Relaxed structures: Nb2GaC

The amount of Fe in Nb2GaC was varied, by putting it in place of one Ga atom in cells of 32 and 16 atoms. In each cell the atoms and the lattice relaxed.

Fe substituting for Ga in Nb2GaC (P63/mmc), 12.5% Fe, spin-polarized, relaxed in PBEsol:
{"group": "P-6m2", "cell": {"a": 6.233, "c": 13.452}, "sites": [["C", "2h", "1/3", "2/3", 0.2484], ["C", "6n", 0.3346, 0.1673, 0.2494], ["Fe", "1a", 0, 0, 0], ["Ga", "1f", "2/3", "1/3", 0.5], ["Ga", "3j", 0.5007, 0.0014, 0], ["Ga", "3k", 0.1656, 0.3311, 0.5], ["Nb", "2g", 0, 0, 0.3386], ["Nb", "2i", "2/3", "1/3", 0.1604], ["Nb", "6n", 0.0002, 0.5001, 0.3397], ["Nb", "6n", 0.1653, 0.3307, 0.1598]]}

Fe substituting for Ga in Nb2GaC (P63/mmc), 12.5% Fe, spin-polarized, relaxed in HSEsol:
{"group": "P-6m2", "cell": {"a": 6.198, "c": 13.508}, "sites": [["C", "2h", "1/3", "2/3", 0.25], ["C", "6n", 0.3353, 0.1676, 0.25], ["Fe", "1a", 0, 0, 0], ["Ga", "1f", "2/3", "1/3", 0.5], ["Ga", "3j", 0.0064, 0.5032, 0], ["Ga", "3k", 0.1651, 0.3302, 0.5], ["Nb", "2g", 0, 0, 0.3389], ["Nb", "2i", "2/3", "1/3", 0.1603], ["Nb", "6n", 0.166, 0.332, 0.1617], ["Nb", "6n", 0.5002, 0.0004, 0.3401]]}

Fe substituting for Ga in Nb2GaC (P63/mmc), 12.5% Fe, spin-polarized, relaxed in HSE06:
{"group": "P-6m2", "cell": {"a": 6.233, "c": 13.61}, "sites": [["C", "2h", "1/3", "2/3", 0.25], ["C", "6n", 0.3353, 0.1676, 0.25], ["Fe", "1a", 0, 0, 0], ["Ga", "1f", "2/3", "1/3", 0.5], ["Ga", "3j", 0.0066, 0.5033, 0], ["Ga", "3k", 0.1651, 0.3302, 0.5], ["Nb", "2g", 0, 0, 0.3386], ["Nb", "2i", "2/3", "1/3", 0.1607], ["Nb", "6n", 0.166, 0.3321, 0.1622], ["Nb", "6n", 0.5002, 0.0005, 0.3397]]}

Fe substituting for Ga in Nb2GaC (P63/mmc), 25% Fe, spin-polarized, relaxed in PBEsol:
16
Lattice="3.0942 0 0 -1.5471 2.6796 0 0 0 26.7419" pbc="T T T"
C 0 0 0.165
Nb 1.547 0.893 1.415
Fe 0 1.786 3.343
Nb 1.547 0.893 5.271
C 0 0 6.52
Nb 0 1.786 7.759
Ga 1.547 0.893 9.928
Nb 0 1.786 12.101
C 0 0 13.322
Nb 1.547 0.893 14.545
Ga 0 1.786 16.714
Nb 1.547 0.893 18.882
C 0 0 20.105
Nb 0 1.786 21.326
Ga 1.547 0.893 23.499
Nb 0 1.786 25.668

Fe substituting for Ga in Nb2GaC (P63/mmc), 25% Fe, spin-polarized, relaxed in HSEsol (doubtful):
16
Lattice="3.0946 0 0 -1.5473 2.68 0 0 0 26.9643" pbc="T T T"
C 0 0 0.024
Nb 1.547 0.893 1.235
Fe 0 1.787 3.371
Nb 1.547 0.893 5.506
C 0 0 6.718
Nb 0 1.787 7.944
Ga 1.547 0.893 10.108
Nb 0 1.787 12.269
C 0 0 13.479
Nb 1.547 0.893 14.69
Ga 0 1.787 16.853
Nb 1.547 0.893 19.016
C 0 0 20.226
Nb 0 1.787 21.436
Ga 1.547 0.893 23.597
Nb 0 1.787 25.762

Fe substituting for Ga in Nb2GaC (P63/mmc), 25% Fe, spin-polarized, relaxed in HSE06 (doubtful):
16
Lattice="3.1129 0 0 -1.5565 2.6959 0 0 0 27.1732" pbc="T T T"
C 0 0 0.016
Nb 1.556 0.899 1.231
Fe 0 1.797 3.397
Nb 1.556 0.899 5.562
C 0 0 6.777
Nb 0 1.797 8.007
Ga 1.556 0.899 10.192
Nb 0 1.797 12.373
C 0 0 13.587
Nb 1.556 0.899 14.8
Ga 0 1.797 16.983
Nb 1.556 0.899 19.166
C 0 0 20.38
Nb 0 1.797 21.593
Ga 1.556 0.899 23.775
Nb 0 1.797 25.959
